Crystal record: ZnMg4Se2Te3 (C2/m)

This crystal was built from CdHg4Se2Te3 (C2/m; itself made from HgTe by substitution) by replacing Cd by Zn, then replacing Hg by Mg.

Method
Structure relaxed by r2SCAN in the program VASP. Also run on that structure: the hybrid HSE06 (VASP). Relaxed separately: PBEsol (VASP).

Computing times, on virtual CPUs of a shared Intel Xeon server
Method | k-points | One run
r2SCAN (VASP) | 9×9×9 | 4.6 min on 16 CPUs
PBEsol (VASP) | 9×9×9 | 2.6 min on 6 CPUs
OFR2 (VASP) | 9×9×9 | 4.4 min on 8 CPUs
HSE06 (VASP) | 5×5×5 | 31 min on 16 CPUs
One run is the wall time to compute the 10-atom cell from scratch, at fixed geometry with those k-points, plus any analysis of its bands, orbitals and charges, which differs between methods.

A machine-learned potential finds that this structure, once disturbed, distorts and gains at least 18 meV per atom. Spin-orbit coupling is left out of the properties listed below, though the crystal holds Te.

Structure
The crystal is monoclinic (C2/m). Its primitive cell in extended XYZ format, in Å:
10
Lattice="0 -4.1095 0 -6.8209 2.0547 0.0817 -1.7539 2.0547 -8.5831" pbc="T T T"
Se -4.844 -2.055 -0.791
Se -3.731 2.055 -7.71
Zn 0 -2.055 0
Te -1.124 -2.055 -2.388
Te -7.451 2.055 -6.114
Te -4.287 0 -4.251
Mg -6.057 2.055 -3.118
Mg -3.23 0 -1.479
Mg -5.345 0 -7.022
Mg -2.518 -2.055 -5.384

Stability
At 0 K, the machine-learned potential PET-OMat-S finds it unstable, with imaginary vibration at the zone centre (down to 75i cm⁻¹).

Properties
Property | r2SCAN | HSE06 | PBEsol
Band gap (eV) | 1.03 | 1.23 | 0.39
Formation energy (eV/atom) | −0.975 | n/a | −0.814
Volume per atom (Å³) | 24.12 | n/a | 23.38
Harmonic-mean electron mass (m_e) | 0.254 | n/a | 0.222

In r2SCAN the gap is indirect; the valence edge is mainly Te p; the conduction edge is mainly Mg s and Zn s.